Relaxed structures: Zr2FeIn

In Zr2FeIn, every Fe atom was replaced by Ni or Ru. Each began in the structure of Zr2FeIn, and the atoms and the lattice relaxed within its symmetry.

Zr2FeIn (P4/mmm), spin-polarized, relaxed in optB86b-vdW (VASP):
{"group": "P4/mmm", "cell": {"a": 3.167, "c": 7.536}, "sites": [["Fe", "1c", 0.5, 0.5, 0], ["In", "1d", 0.5, 0.5, 0.5], ["Zr", "2g", 0, 0, 0.2065]]}

Zr2FeIn (P4/mmm), spin-polarized, relaxed in mBEEF (VASP) (doubtful: it relaxed to a cell whose proportions differ from the given one's by over 8%):
{"group": "P4/mmm", "cell": {"a": 3.287, "c": 7.14}, "sites": [["Fe", "1c", 0.5, 0.5, 0], ["In", "1d", 0.5, 0.5, 0.5], ["Zr", "2g", 0, 0, 0.2123]]}

Zr2FeIn (P4/mmm), spin-polarized, relaxed in HSE06 (our DFT code) (doubtful: it relaxed to a cell whose proportions differ from the given one's by over 8%):
{"group": "P4/mmm", "cell": {"a": 3.361, "c": 7.011}, "sites": [["Fe", "1c", 0.5, 0.5, 0], ["In", "1d", 0.5, 0.5, 0.5], ["Zr", "2g", 0, 0, 0.2168]]}

Zr2FeIn (P4/mmm), spin-polarized, relaxed in AM05 (SIESTA) (doubtful):
{"group": "P4/mmm", "cell": {"a": 3.047, "c": 7.946}, "sites": [["Fe", "1c", 0.5, 0.5, 0], ["In", "1d", 0.5, 0.5, 0.5], ["Zr", "2g", 0, 0, 0.2026]]}

Zr2NiIn (P4/mmm), relaxed in optB86b-vdW (VASP):
{"group": "P4/mmm", "cell": {"a": 3.067, "c": 7.997}, "sites": [["In", "1d", 0.5, 0.5, 0.5], ["Ni", "1c", 0.5, 0.5, 0], ["Zr", "2g", 0, 0, 0.214]]}

Zr2NiIn (P4/mmm), relaxed in mBEEF (VASP):
{"group": "P4/mmm", "cell": {"a": 3.067, "c": 7.996}, "sites": [["In", "1d", 0.5, 0.5, 0.5], ["Ni", "1c", 0.5, 0.5, 0], ["Zr", "2g", 0, 0, 0.2136]]}

Zr2NiIn (P4/mmm), relaxed in r2SCAN (VASP):
{"group": "P4/mmm", "cell": {"a": 3.076, "c": 8.042}, "sites": [["In", "1d", 0.5, 0.5, 0.5], ["Ni", "1c", 0.5, 0.5, 0], ["Zr", "2g", 0, 0, 0.2131]]}

Zr2NiIn (P4/mmm), relaxed in HSE06 (our DFT code):
{"group": "P4/mmm", "cell": {"a": 3.075, "c": 8.021}, "sites": [["In", "1d", 0.5, 0.5, 0.5], ["Ni", "1c", 0.5, 0.5, 0], ["Zr", "2g", 0, 0, 0.2134]]}

Zr2NiIn (P4/mmm), relaxed in HISS (our DFT code):
{"group": "P4/mmm", "cell": {"a": 3.077, "c": 7.977}, "sites": [["In", "1d", 0.5, 0.5, 0.5], ["Ni", "1c", 0.5, 0.5, 0], ["Zr", "2g", 0, 0, 0.2142]]}

Zr2NiIn (P4/mmm), relaxed in AM05 (SIESTA):
{"group": "P4/mmm", "cell": {"a": 3.021, "c": 8.068}, "sites": [["In", "1d", 0.5, 0.5, 0.5], ["Ni", "1c", 0.5, 0.5, 0], ["Zr", "2g", 0, 0, 0.2112]]}

Zr2RuIn (P4/mmm), relaxed in PBEsol (our DFT code):
{"group": "P4/mmm", "cell": {"a": 3.149, "c": 7.813}, "sites": [["In", "1d", 0.5, 0.5, 0.5], ["Ru", "1c", 0.5, 0.5, 0], ["Zr", "2g", 0, 0, 0.2121]]}

Zr2RuIn (P4/mmm), relaxed in mBEEF (VASP):
{"group": "P4/mmm", "cell": {"a": 3.153, "c": 7.915}, "sites": [["In", "1d", 0.5, 0.5, 0.5], ["Ru", "1c", 0.5, 0.5, 0], ["Zr", "2g", 0, 0, 0.2109]]}

Zr2RuIn (P4/mmm), relaxed in AM05 (SIESTA):
{"group": "P4/mmm", "cell": {"a": 3.151, "c": 7.838}, "sites": [["In", "1d", 0.5, 0.5, 0.5], ["Ru", "1c", 0.5, 0.5, 0], ["Zr", "2g", 0, 0, 0.2115]]}

Zr2RuIn (P4/mmm), held on the lattice of Zr2FeIn, relaxed in PBEsol (our DFT code):
{"group": "P4/mmm", "cell": {"a": 3.143, "c": 7.52}, "sites": [["In", "1d", 0.5, 0.5, 0.5], ["Ru", "1c", 0.5, 0.5, 0], ["Zr", "2g", 0, 0, 0.2158]]}

Zr2RuIn (P4/mmm), held on the lattice of Zr2FeIn, relaxed in optB86b-vdW (VASP):
{"group": "P4/mmm", "cell": {"a": 3.167, "c": 7.537}, "sites": [["In", "1d", 0.5, 0.5, 0.5], ["Ru", "1c", 0.5, 0.5, 0], ["Zr", "2g", 0, 0, 0.2161]]}

Zr2RuIn (P4/mmm), held on the lattice of Zr2FeIn, relaxed in mBEEF (VASP) (doubtful: it relaxed to a cell whose proportions differ from the given one's by over 8%):
{"group": "P4/mmm", "cell": {"a": 3.287, "c": 7.14}, "sites": [["In", "1d", 0.5, 0.5, 0.5], ["Ru", "1c", 0.5, 0.5, 0], ["Zr", "2g", 0, 0, 0.2189]]}

Zr2RuIn (P4/mmm), held on the lattice of Zr2FeIn, relaxed in r2SCAN (VASP) (doubtful: it relaxed to a cell whose proportions differ from the given one's by over 8%):
{"group": "P4/mmm", "cell": {"a": 3.301, "c": 7.172}, "sites": [["In", "1d", 0.5, 0.5, 0.5], ["Ru", "1c", 0.5, 0.5, 0], ["Zr", "2g", 0, 0, 0.2192]]}

Zr2RuIn (P4/mmm), held on the lattice of Zr2FeIn, relaxed in HSE06 (our DFT code) (doubtful: it relaxed to a cell whose proportions differ from the given one's by over 8%):
{"group": "P4/mmm", "cell": {"a": 3.361, "c": 7.011}, "sites": [["In", "1d", 0.5, 0.5, 0.5], ["Ru", "1c", 0.5, 0.5, 0], ["Zr", "2g", 0, 0, 0.22]]}

Zr2RuIn (P4/mmm), held on the lattice of Zr2FeIn, relaxed in HISS (our DFT code) (doubtful: it relaxed to a cell whose proportions differ from the given one's by over 8%):
{"group": "P4/mmm", "cell": {"a": 3.374, "c": 7.061}, "sites": [["In", "1d", 0.5, 0.5, 0.5], ["Ru", "1c", 0.5, 0.5, 0], ["Zr", "2g", 0, 0, 0.2206]]}

Zr2RuIn (P4/mmm), held on the lattice of Zr2FeIn, relaxed in AM05 (SIESTA) (doubtful: it relaxed to a cell whose proportions differ from the given one's by over 8%):
{"group": "P4/mmm", "cell": {"a": 3.047, "c": 7.946}, "sites": [["In", "1d", 0.5, 0.5, 0.5], ["Ru", "1c", 0.5, 0.5, 0], ["Zr", "2g", 0, 0, 0.212]]}
